Relaxed structures: PbSe2

The amount of V in PbSe2 was varied, by putting it in place of one Pb atom in cells of 48, 24 and 12 atoms. In each cell the atoms and the lattice relaxed.

PbSe2 (I4/mcm), relaxed in PBEsol+U (VASP):
{"group": "I4/mcm", "cell": {"a": 6.376, "c": 7.702}, "sites": [["Pb", "4a", 0, 0, 0.25], ["Se", "8h", 0.1326, 0.3674, 0]]}

PbSe2 (I4/mcm), relaxed in rSCAN (VASP):
{"group": "I4/mcm", "cell": {"a": 6.462, "c": 7.772}, "sites": [["Pb", "4a", 0, 0, 0.25], ["Se", "8h", 0.1301, 0.3699, 0]]}

V substituting for Pb in PbSe2 (I4/mcm), 6.25% V, spin-polarized, relaxed in r2SCAN (our DFT code):
{"group": "I422", "cell": {"a": 12.903, "c": 15.49}, "sites": [["Pb", "2b", 0, 0, 0.5], ["Pb", "4c", 0, 0.5, 0], ["Pb", "4d", 0, 0.5, 0.25], ["Pb", "4e", 0, 0, 0.2549], ["Pb", "8g", 0.2491, 0.2491, 0], ["Pb", "8j", 0.2373, 0.2627, 0.75], ["Se", "16k", 0.0492, 0.1628, 0.1115], ["Se", "16k", 0.0618, 0.1883, 0.6242], ["Se", "16k", 0.0642, 0.3112, 0.8786], ["Se", "16k", 0.0697, 0.3188, 0.3738], ["V", "2a", 0, 0, 0]]}

V substituting for Pb in PbSe2 (I4/mcm), 6.25% V, spin-polarized, relaxed in PBEsol (our DFT code):
{"group": "I422", "cell": {"a": 12.687, "c": 15.35}, "sites": [["Pb", "2b", 0, 0, 0.5], ["Pb", "4c", 0, 0.5, 0], ["Pb", "4d", 0, 0.5, 0.25], ["Pb", "4e", 0, 0, 0.259], ["Pb", "8g", 0.2479, 0.2479, 0], ["Pb", "8j", 0.237, 0.263, 0.75], ["Se", "16k", 0.0507, 0.1569, 0.1095], ["Se", "16k", 0.0625, 0.1879, 0.6234], ["Se", "16k", 0.0625, 0.3126, 0.8791], ["Se", "16k", 0.0727, 0.3205, 0.3734], ["V", "2a", 0, 0, 0]]}

V substituting for Pb in PbSe2 (I4/mcm), 6.25% V, spin-polarized, relaxed in LDA (CP2K):
{"group": "I422", "cell": {"a": 12.568, "c": 15.148}, "sites": [["Pb", "2b", 0, 0, 0.5], ["Pb", "4c", 0, 0.5, 0], ["Pb", "4d", 0, 0.5, 0.25], ["Pb", "4e", 0, 0, 0.2595], ["Pb", "8g", 0.2491, 0.2491, 0], ["Pb", "8j", 0.236, 0.264, 0.75], ["Se", "16k", 0.0515, 0.1562, 0.1099], ["Se", "16k", 0.0631, 0.1873, 0.6232], ["Se", "16k", 0.0633, 0.3138, 0.879], ["Se", "16k", 0.0739, 0.3214, 0.3734], ["V", "2a", 0, 0, 0]]}

V substituting for Pb in PbSe2 (I4/mcm), 12.5% V, spin-polarized, relaxed in r2SCAN (our DFT code):
{"group": "I422", "cell": {"a": 9.05, "c": 15.422}, "sites": [["Pb", "2a", 0, 0, 0], ["Pb", "4c", 0, 0.5, 0], ["Pb", "4d", 0, 0.5, 0.25], ["Pb", "4e", 0, 0, 0.2497], ["Se", "16k", 0.1162, 0.2539, 0.8768], ["Se", "16k", 0.1196, 0.219, 0.3865], ["V", "2b", 0, 0, 0.5]]}

V substituting for Pb in PbSe2 (I4/mcm), 12.5% V, spin-polarized, relaxed in PBEsol (our DFT code) (doubtful):
{"group": "I422", "cell": {"a": 8.877, "c": 15.213}, "sites": [["Pb", "2a", 0, 0, 0], ["Pb", "4c", 0, 0.5, 0], ["Pb", "4d", 0, 0.5, 0.25], ["Pb", "4e", 0, 0, 0.2464], ["Se", "16k", 0.1101, 0.2113, 0.3926], ["Se", "16k", 0.1145, 0.2537, 0.8766], ["V", "2b", 0, 0, 0.5]]}

V substituting for Pb in PbSe2 (I4/mcm), 25% V, spin-polarized, relaxed in r2SCAN (our DFT code):
{"group": "P422", "cell": {"a": 6.311, "c": 7.556}, "sites": [["Pb", "1b", 0, 0, 0.5], ["Pb", "1c", 0.5, 0.5, 0], ["Pb", "1d", 0.5, 0.5, 0.5], ["Se", "8p", 0.1123, 0.3435, 0.2247], ["V", "1a", 0, 0, 0]]}

V substituting for Pb in PbSe2 (I4/mcm), 25% V, spin-polarized, relaxed in PBEsol (our DFT code) (doubtful):
{"group": "P422", "cell": {"a": 6.189, "c": 7.405}, "sites": [["Pb", "1b", 0, 0, 0.5], ["Pb", "1c", 0.5, 0.5, 0], ["Pb", "1d", 0.5, 0.5, 0.5], ["Se", "8p", 0.1154, 0.331, 0.2148], ["V", "1a", 0, 0, 0]]}

V substituting for Pb in PbSe2 (I4/mcm), 25% V, spin-polarized, relaxed in PBEsol+U (VASP):
{"group": "P422", "cell": {"a": 6.223, "c": 7.491}, "sites": [["Pb", "1b", 0, 0, 0.5], ["Pb", "1c", 0.5, 0.5, 0], ["Pb", "1d", 0.5, 0.5, 0.5], ["Se", "8p", 0.1144, 0.339, 0.2238], ["V", "1a", 0, 0, 0]]}

V substituting for Pb in PbSe2 (I4/mcm), 25% V, spin-polarized, relaxed in rSCAN (VASP):
{"group": "P422", "cell": {"a": 6.297, "c": 7.539}, "sites": [["Pb", "1b", 0, 0, 0.5], ["Pb", "1c", 0.5, 0.5, 0], ["Pb", "1d", 0.5, 0.5, 0.5], ["Se", "8p", 0.1131, 0.3433, 0.2251], ["V", "1a", 0, 0, 0]]}

V substituting for Pb in PbSe2 (I4/mcm), 25% V, spin-polarized, relaxed in HSE06 (our DFT code):
{"group": "P422", "cell": {"a": 6.278, "c": 7.648}, "sites": [["Pb", "1b", 0, 0, 0.5], ["Pb", "1c", 0.5, 0.5, 0], ["Pb", "1d", 0.5, 0.5, 0.5], ["Se", "8p", 0.1154, 0.348, 0.23], ["V", "1a", 0, 0, 0]]}

V substituting for Pb in PbSe2 (I4/mcm), 25% V, spin-polarized, relaxed in LDA (CP2K) (doubtful):
{"group": "P422", "cell": {"a": 6.138, "c": 7.325}, "sites": [["Pb", "1b", 0, 0, 0.5], ["Pb", "1c", 0.5, 0.5, 0], ["Pb", "1d", 0.5, 0.5, 0.5], ["Se", "8p", 0.1173, 0.33, 0.2158], ["V", "1a", 0, 0, 0]]}
